Relaxed structures: In3Ga2P3As2

One point defect at a time was put into In3Ga2P3As2: P-on-As antisite (site 1 of 2); Ga-on-In antisite (next to 1 As and 3 P); As-on-In antisite (next to 1 As and 3 P). The perfect cell has 30 atoms. Its lattice was held, and the atoms relaxed.

A neutral P-on-As antisite (site 1 of 2) in In3Ga2P3As2 (Cm), 30-atom cell, relaxed in PBE:
30
Lattice="6.8839 -6.2023 0.0015 6.8839 6.2023 0.0015 -5.0046 0 8.8568" pbc="T T T"
In 6.818 -2.067 0.126
In 6.783 2.116 0.089
In 6.783 6.153 0.089
As 9.47 -2.067 0.275
As 2.55 -0.002 0.28
As 9.434 2.07 0.281
In 3.209 -2.067 1.78
In 10.079 -0.001 1.791
In 3.195 2.068 1.79
P -1.184 -0.006 2.437
P 5.7 2.073 2.439
P 5.71 -2.067 2.456
Ga 6.291 -4.143 3.627
Ga 6.291 0.008 3.627
Ga 6.268 4.135 3.631
P 1.779 -2.067 3.931
P 8.673 -0.002 3.954
P 1.789 2.069 3.952
In 2.539 -4.125 5.268
In 2.539 -0.01 5.268
In 2.494 4.135 5.316
P 5.102 -4.13 5.728
P 5.102 -0.005 5.728
P 5.066 4.135 5.732
Ga 5.671 -2.067 6.95
Ga -1.282 -0.002 6.941
Ga 5.602 2.069 6.943
As 1.12 -4.141 7.514
As 1.12 0.006 7.514
P 1.114 4.135 7.508

A neutral Ga-on-In antisite (next to 1 As and 3 P) in In3Ga2P3As2 (Cm), 30-atom cell, relaxed in PBE:
30
Lattice="6.8839 -6.2023 0.0015 6.8839 6.2023 0.0015 -5.0046 0 8.8568" pbc="T T T"
In 6.795 -2.057 0.087
In -0.053 0 0.122
In 6.795 2.057 0.087
As 9.439 -2.087 0.304
As 2.61 0 0.278
As 9.439 2.087 0.304
In 3.22 -2.054 1.822
In 10.07 0 1.789
In 3.22 2.054 1.822
P 5.733 -2.076 2.45
P -1.183 0 2.448
P 5.733 2.076 2.45
Ga 6.315 -4.156 3.641
Ga 6.256 0 3.643
Ga 6.315 4.156 3.641
P 1.829 -1.962 4.007
P 8.651 0 3.954
P 1.829 1.962 4.007
Ga 2.523 0 5.243
In 2.524 -4.113 5.268
In 2.524 4.113 5.268
P 5.084 -4.134 5.721
P 4.942 0 5.701
P 5.084 4.134 5.721
Ga 5.557 -2.055 6.937
Ga -1.241 0 6.919
Ga 5.557 2.055 6.937
As 1.198 0 7.387
As 1.089 -4.151 7.503
As 1.089 4.151 7.503

A neutral As-on-In antisite (next to 1 As and 3 P) in In3Ga2P3As2 (Cm), 30-atom cell, relaxed in PBE:
30
Lattice="6.8839 -6.2023 0.0015 6.8839 6.2023 0.0015 -5.0046 0 8.8568" pbc="T T T"
In 6.812 -2.055 0.121
In 13.69 0 0.124
In 6.812 2.055 0.121
As 9.458 -2.074 0.293
As 2.564 0 0.273
As 9.458 2.074 0.293
In 3.213 -2.046 1.793
In 10.098 0 1.779
In 3.213 2.046 1.793
P -1.183 0 2.446
P 5.714 -2.055 2.461
P 5.714 2.055 2.461
Ga 6.258 -4.143 3.625
Ga 6.258 4.143 3.625
Ga 6.32 0 3.651
P 1.759 -2.002 3.949
P 8.701 0 3.935
P 1.759 2.002 3.949
In 2.521 -4.107 5.269
As 2.497 0 5.254
In 2.521 4.107 5.269
P 5.075 -4.12 5.722
P 5.163 0 5.733
P 5.075 4.12 5.722
Ga 5.615 -2.057 6.943
Ga -1.321 0 6.915
Ga 5.615 2.057 6.943
As 1.124 -4.123 7.52
As 1.08 0 7.467
As 1.124 4.123 7.52
